Orthorhombic Rb2Li4PSb from first principles

Rb2Li4PSb was built from Cs2Li4AsSb (Pmm2) by replacing As by P, then replacing Cs by Rb.

We optimised the atoms and lattice with plane-wave HSE06 in our DFT code, keeping the symmetry. We then ran G0W0@r2SCAN (VASP) on the result. For comparison we relaxed it with r2SCAN (our DFT code).

Computing times, on virtual CPUs of a shared AMD EPYC server
Method | k-points | One run
HSE06 (our DFT code) | 6×4×4 | 1.8 min on 2 CPUs
r2SCAN (our DFT code) | 6×4×4 | 61 s on 1 CPU
mBJ (VASP) | 6×4×4 | not given
HISS+SOC (our DFT code) | 4×3×3 | 2.5 min on 4 CPUs
G0W0@r2SCAN (VASP) | 4×3×3 | not given
QSGW (VASP) | 2×2×2 | not given
One run is the wall time to compute the 8-atom cell from scratch, at fixed geometry with those k-points, plus any analysis of its bands, orbitals and charges, which differs between methods. Semilocal runs correct the energies, forces and stresses of HISS+SOC (our DFT code) for a coarse k-mesh, and a single run's time leaves them out.

The G0W0@r2SCAN gap is rough, as its basis and k-mesh aren't fully converged. Spin-orbit coupling is left out of the properties listed below, though the crystal holds Sb. The formation energy's elemental references include orthorhombic P.

Property | HSE06 | G0W0@r2SCAN | r2SCAN
Band gap (eV) | 1.18 | 1.69 | 1.01
Formation energy (eV/atom) | −0.610 | n/a | −0.660
Volume per atom (Å³) | 26.39 | n/a | 26.54
Harmonic-mean electron mass (m_e) | n/a | n/a | 0.280
Harmonic-mean hole mass (m_e) | n/a | n/a | 0.42

In HSE06 the gap is direct. QSGW tends to overestimate gaps. The self-consistent QSGW in the program VASP gives a band gap of 1.99 eV. All-electron WC in the program FLEUR disagrees on the band gap, giving 0.55 eV.

At 0 K, HSE06 finds no imaginary vibration at the zone centre.

{"space_group": "Pmm2 (No. 25)", "abc_angstrom": [4.543, 7.063, 6.58], "angles": [90, 90, 90], "sites": [["Li", "2g", 0, 0.1752, 0.4985], ["Li", "2h", 0.5, 0.2936, 0.6679], ["P", "1c", 0.5, 0, 0.4536], ["Sb", "1b", 0, 0.5, 0.741], ["Rb", "1a", 0, 0, 0.001], ["Rb", "1d", 0.5, 0.5, 0.2007]]}